Computed properties of Ti3NiPd2Ge3 (Amm2)

Ti3NiPd2Ge3 was modelled from Ti3CoPd2Ge3 (Amm2; itself made from TiPdGe by substitution) by replacing Co by Ni.

The geometry is from PBE (VASP, 500 eV cutoff) under symmetry constraints. Single-point runs followed with r2SCAN (GPAW). Values from the machine-learned potential MACE-MPA-0 follow a separate relaxation.

Computing times, on virtual CPUs of a shared server
Method | k-points | One run
PBE (VASP) | 9×6×6 | not given
r2SCAN (GPAW) | 9×6×6 | 9.7 min on 8 CPUs
MACE-MPA-0 | n/a | under 1 s on 1 CPU
One run is the wall time to compute the 9-atom cell from scratch, at fixed geometry with those k-points, plus any analysis of its bands, orbitals and charges, which differs between methods.

The density of states is a broadened average over interpolated bands, and can be 20% or more from the value at the Fermi level itself. The properties listed below are for a state with no moment on Ni.

Formation energy (eV/atom): PBE gives −0.666, MACE-MPA-0 gives −0.672
Volume per atom (Å³): PBE gives 15.25, MACE-MPA-0 gives 15.17
Bulk modulus (GPa): MACE-MPA-0 gives 146
Density of states at E_F (states/eV per atom): PBE gives 0.56, r2SCAN gives 0.50

It has no band gap in PBE, and the states at the Fermi level are mainly Ti d.

At 0 K, MACE-MPA-0 finds no imaginary vibration in a supercell of 72 atoms.

The crystal is orthorhombic, Amm2 (No. 38), with a = 3.741 Å, b = 11.404 Å, c = 6.435 Å. Its sites are Ti 4d (0, 0.2087, 0.204), 2a (0, 0, 0.577); Ni 2b (1/2, 0, 0.258); Ge 4e (1/2, 0.1617, 0.492), 2a (0, 0, 0.023); Pd 4e (1/2, 0.3718, 0.375).